Relaxed structures: Sr2GeAsSb

In Sr2GeAsSb, one Ge atom in 6 was replaced by Ga or Au. All runs used one cell of 30 atoms, in which the atoms and the lattice relaxed.

Sr2GeAsSb (P-1), relaxed in PBEsol:
{"group": "P-1", "cell": {"a": 4.499, "b": 7.246, "c": 9.771, "alpha": 74.34, "beta": 89.92, "gamma": 89.93}, "sites": [["As", "2i", 0.2506, 0.8433, 0.1983], ["Ge", "2i", 0.2511, 0.5097, 0.2009], ["Sb", "2i", 0.2496, 0.6915, 0.6818], ["Sr", "2i", 0.2485, 0.2397, 0.0079], ["Sr", "2i", 0.25, 0.2332, 0.5896]]}

Sr2GeAsSb (P-1), relaxed in HSE06:
{"group": "P-1", "cell": {"a": 4.379, "b": 7.548, "c": 10.176, "alpha": 73.52, "beta": 89.94, "gamma": 89.95}, "sites": [["As", "2i", 0.2506, 0.8293, 0.186], ["Ge", "2i", 0.2507, 0.5061, 0.1919], ["Sb", "2i", 0.2496, 0.6895, 0.6707], ["Sr", "2i", 0.2487, 0.2275, 0.0222], ["Sr", "2i", 0.2498, 0.2413, 0.6004]]}

Ga substituting for Ge in Sr2GeAsSb (P-1), 1 in 6, relaxed in PBEsol:
30
Lattice="7.2847 -4.4956 -0.0787 -4.7878 -0.0042 -9.3132 7.2854 8.9918 -0.0731" pbc="T T T"
Sr 0.734 1.173 -9.259
Sr 8.027 5.559 -9.341
Sr 0.752 5.613 -9.24
As 3.151 -3.404 -7.556
Ge 5.568 5.607 -7.558
Ge -1.724 1.144 -7.477
As 3.143 1.145 -7.527
Ge 5.565 1.113 -7.537
As 3.162 5.623 -7.525
Sb -0.57 -1.114 -6.388
Sb 6.754 -1.127 -6.433
Sb 6.724 3.358 -6.437
Sr 3.009 -1.135 -5.617
Sr 10.488 3.374 -5.609
Sr 3.221 3.369 -5.52
Sr 6.745 1.115 -3.895
Sr 6.555 5.618 -3.92
Sr -0.614 1.128 -3.824
Sb 10.328 1.12 -3.053
Sb 10.269 5.66 -3.013
Sb 2.962 1.081 -2.922
Ga 4.312 -1.122 -2.432
Ge 11.505 3.377 -1.975
Ge 4.213 3.366 -1.896
As 6.63 3.382 -1.914
As 6.639 7.855 -1.911
As 6.567 -1.123 -1.786
Sr 1.812 -1.127 -0.153
Sr 9.049 -1.101 -0.168
Sr 9.043 3.359 -0.166

Ga substituting for Ge in Sr2GeAsSb (P-1), 1 in 6, relaxed in r2SCAN:
30
Lattice="7.4284 -4.5157 -0.196 -4.7335 -0.004 -9.4298 7.4276 9.0298 -0.1899" pbc="T T T"
Sr 8.353 5.549 -9.61
Sr 0.925 1.215 -9.399
Sr 0.939 5.633 -9.39
As 3.446 -3.415 -7.827
As 3.447 1.135 -7.789
Ge 5.871 1.111 -7.804
As 3.462 5.654 -7.802
Ge 5.87 5.654 -7.815
Ge -1.569 1.131 -7.626
Sb 7.012 -1.145 -6.608
Sb 6.967 3.376 -6.607
Sb -0.493 -1.11 -6.394
Sr 10.767 3.388 -5.961
Sr 3.106 -1.144 -5.854
Sr 3.353 3.384 -5.761
Sr 6.95 1.119 -4.018
Sr 6.729 5.637 -4.043
Sr -0.581 1.136 -3.818
Sb 10.501 5.688 -3.298
Sb 3.153 5.634 -3.17
Sb 3.045 1.09 -3.089
Ga 4.376 -1.121 -2.59
Ge 11.698 3.375 -2.182
Ge 4.273 3.391 -1.981
As 6.693 3.394 -2
As 6.688 7.881 -1.995
As 6.598 -1.121 -1.854
Sr 9.216 -1.114 -0.359
Sr 9.219 3.379 -0.348
Sr 1.829 -1.133 -0.244

Ga substituting for Ge in Sr2GeAsSb (P-1), 1 in 6, relaxed in HSE06:
30
Lattice="7.4408 -4.4932 -0.1935 -4.7458 -0.0045 -9.4904 7.4399 8.9847 -0.1866" pbc="T T T"
Sr 8.376 5.509 -9.664
Sr 0.935 1.217 -9.457
Sr 0.949 5.606 -9.441
As 3.459 -3.405 -7.885
Ge 5.888 1.103 -7.853
As 3.475 5.631 -7.853
Ge 5.894 5.634 -7.858
As 3.455 1.131 -7.84
Ge -1.558 1.119 -7.674
Sb 6.987 -1.142 -6.622
Sb 6.96 3.36 -6.637
Sb -0.514 -1.103 -6.404
Sr 10.811 3.374 -6.002
Sr 3.112 -1.143 -5.904
Sr 3.383 3.368 -5.807
Sr 6.72 5.606 -4.057
Sr 6.976 1.12 -4.031
Sr -0.579 1.125 -3.828
Sb 10.514 5.653 -3.321
Sb 3.166 5.605 -3.205
Sb 3.045 1.093 -3.113
Ga 4.387 -1.114 -2.631
Ge 11.696 3.354 -2.182
Ge 4.263 3.378 -1.983
As 6.691 3.379 -2.006
As 6.682 7.835 -2
As 6.602 -1.114 -1.855
Sr 9.22 -1.109 -0.35
Sr 1.811 -1.13 -0.254
Sr 9.218 3.366 -0.339

Au substituting for Ge in Sr2GeAsSb (P-1), 1 in 6, relaxed in PBEsol:
30
Lattice="7.3707 -4.416 -0.1188 -4.7858 0.006 -9.2758 7.3821 8.8512 -0.133" pbc="T T T"
Sr 0.831 -3.314 -9.244
Sr 0.821 1.151 -9.226
Sr 0.82 5.557 -9.232
As 3.305 -3.348 -7.598
As 3.294 1.12 -7.569
Ge 5.696 1.123 -7.585
Ge 5.714 5.539 -7.588
As 3.319 5.561 -7.615
Ge -1.671 1.089 -7.456
Sb -0.421 3.327 -6.383
Sb 6.906 3.31 -6.448
Sb -0.474 -1.099 -6.305
Sr 10.652 3.347 -5.685
Sr 3.128 -1.119 -5.568
Sr 3.247 3.327 -5.567
Sr 6.701 1.042 -3.854
Sr 6.765 5.519 -3.94
Sr -0.581 1.212 -3.721
Sb 10.439 1.127 -3.164
Sb 10.271 5.474 -3.079
Sb 2.921 1.179 -2.974
Au 4.305 -1.111 -2.493
Ge 11.649 3.324 -2.076
Ge 4.258 3.336 -1.951
As 6.663 3.33 -1.931
As 6.692 7.745 -1.947
As 6.669 -1.077 -1.707
Sr 1.886 -1.103 -0.298
Sr 9.165 -1.117 -0.271
Sr 9.152 3.318 -0.303

Au substituting for Ge in Sr2GeAsSb (P-1), 1 in 6, relaxed in r2SCAN:
30
Lattice="7.505 -4.4306 -0.1838 -4.7947 0.0036 -9.4082 7.5231 8.8911 -0.1982" pbc="T T T"
Sr 0.956 -3.338 -9.381
Sr 0.944 1.166 -9.356
Sr 0.943 5.584 -9.359
As 3.524 -3.357 -7.806
As 3.512 1.122 -7.774
Ge 5.909 1.128 -7.797
As 3.548 5.588 -7.845
Ge 5.94 5.573 -7.806
Ge -1.59 1.085 -7.609
Sb 7.094 3.326 -6.575
Sb -0.378 3.339 -6.432
Sb -0.436 -1.099 -6.336
Sr 10.903 3.359 -5.932
Sr 3.327 3.35 -5.751
Sr 3.216 -1.121 -5.735
Sr 6.933 5.537 -4.016
Sr 6.826 1.053 -3.929
Sr -0.568 1.22 -3.725
Sb 10.492 5.478 -3.278
Sb 3.162 5.567 -3.179
Sb 3.005 1.209 -3.105
Au 4.354 -1.119 -2.589
Ge 11.841 3.33 -2.201
As 6.716 3.349 -1.971
Ge 4.31 3.366 -2.002
As 6.75 7.774 -1.993
As 6.723 -1.075 -1.751
Sr 1.904 -1.106 -0.393
Sr 9.307 -1.119 -0.404
Sr 9.305 3.331 -0.444

Au substituting for Ge in Sr2GeAsSb (P-1), 1 in 6, relaxed in HSE06:
30
Lattice="7.5188 -4.4 -0.1829 -4.8032 0.0073 -9.4527 7.5454 8.8443 -0.2071" pbc="T T T"
Sr 0.973 -3.305 -9.426
Sr 0.96 1.176 -9.404
Sr 0.963 5.569 -9.406
Ge 5.975 5.543 -7.852
As 3.574 5.565 -7.89
As 3.544 -3.335 -7.846
As 3.531 1.119 -7.819
Ge 5.936 1.125 -7.844
Ge -1.575 1.081 -7.651
Sb 7.1 3.311 -6.596
Sb -0.385 3.322 -6.454
Sb -0.446 -1.091 -6.346
Sr 10.968 3.353 -5.966
Sr 3.234 -1.111 -5.771
Sr 3.365 3.337 -5.789
Sr 6.955 5.511 -4.034
Sr 6.843 1.055 -3.94
Sr -0.539 1.219 -3.732
Sb 10.502 5.447 -3.3
Sb 3.174 5.542 -3.207
Sb 3.014 1.216 -3.128
Au 4.359 -1.116 -2.6
Ge 11.845 3.321 -2.219
As 6.714 3.343 -1.979
Ge 4.301 3.359 -2.016
As 6.745 7.737 -2.007
As 6.729 -1.058 -1.759
Sr 9.305 3.313 -0.456
Sr 1.881 -1.103 -0.401
Sr 9.308 -1.117 -0.413
